Cubic Ni4CrGeO8 from first principles

The starting structure is that of Ni4TiGeO8 (F-43m), with Ti replaced by Cr.

Method
VASP relaxed the atoms and the lattice in PBE+U, with PBE PAW potentials (O, Cr_pv, Ni_pv, Ge_d), a 520 eV cutoff, Gaussian smearing of 0.05 eV, U = 3.7 eV on Cr d, U = 6.2 eV on Ni d and 5×5×5 k-points along the computed cell's own vectors. r2SCAN was run once at that geometry, with no U, from the same starting spins. Its potential for Cr has the 3p shell in the core. The spins are collinear and spin–orbit coupling is left out, so no moment has an orbital part. An atom's moment is the part within a sphere round it, so the atoms' moments needn't add up to the cell's. In a test, such moments on V to Ni lay typically 0.2 to 0.4 μB from measured ordered moments. In a test, a search of spin orders like the one below ended with antiparallel spins for three in four known antiferromagnets, and with parallel ones for seven in eight ferromagnets.

Computing times, on virtual CPUs of a shared server
Method | k-points | Work | Runs | Total CPU time
PBE+U (VASP) | 5×5×5 | 1 cell of 14 atoms, relaxed | 11 | 1.9 h
r2SCAN (VASP) | 5×5×5 | 1 cell of 14 atoms, fixed geometry | 1 | 12 min
A total includes any relaxation, mostly from another method's geometry, and further runs for band edges, spin states, other properties or references, whose cells and meshes can differ.

The PBE+U formation energy is against the pure elements, each relaxed by the same method but with no U on Cr or Ni. It includes the fitted corrections of Wang et al. (2021) that the Materials Project uses: −0.687 eV for each O, −1.999 eV for each Cr and −2.541 eV for each Ni. In a test on known compounds, such values lay typically 0.05 eV per atom from measured enthalpies, and over 0.18 in one case of ten. It doesn't show whether the crystal is stable against other compounds.

Results
Net spin moment of the 14-atom cell: PBE+U gives 6.00 μB, r2SCAN gives 6.00 μB
Formation energy: PBE+U gives −1.611 eV/atom
Volume: PBE+U gives 10.29 Å³ per atom

In PBE+U the state given has antiparallel spins that don't cancel, and a gap at the computed k-points. Its spins started with sizes of 4 μB on Cr and 3 μB on Ni. The crystal was first relaxed from a start with parallel spins, and two other patterns of signs were then tried at that geometry. The lower lay 14 meV per atom of Cr or Ni below the first state, so it was relaxed in its turn and is the one given. The first had parallel spins, with a net moment of 10.00 μB for this cell. An order that wasn't tried may lie lower. The relaxation kept the symmetry of the atoms and their starting spins. Any distortions of under 0.02 Å were then averaged out.

Structure
The crystal is cubic, F-43m (No. 216), with a = 8.322 Å. These and the sites are of the conventional cell, and the computed one has 14 atoms.

Element | Site | Position | Spin moment in PBE+U (μB) | Spin moment in r2SCAN (μB)
O | 16e | 0.1261, 0.1261, 0.8739 | 0.08 | 0.12
O | 16e | 0.1248, 0.1248, 0.3752 | 0.09 | 0.14
Cr | 4a | 0, 0, 0 | −1.82 | −1.69
Ni | 16e | 0.1252, 0.1252, 0.6252 | 1.77 | 1.64
Ge | 4c | 1/4, 1/4, 1/4 | 0.03 | 0.04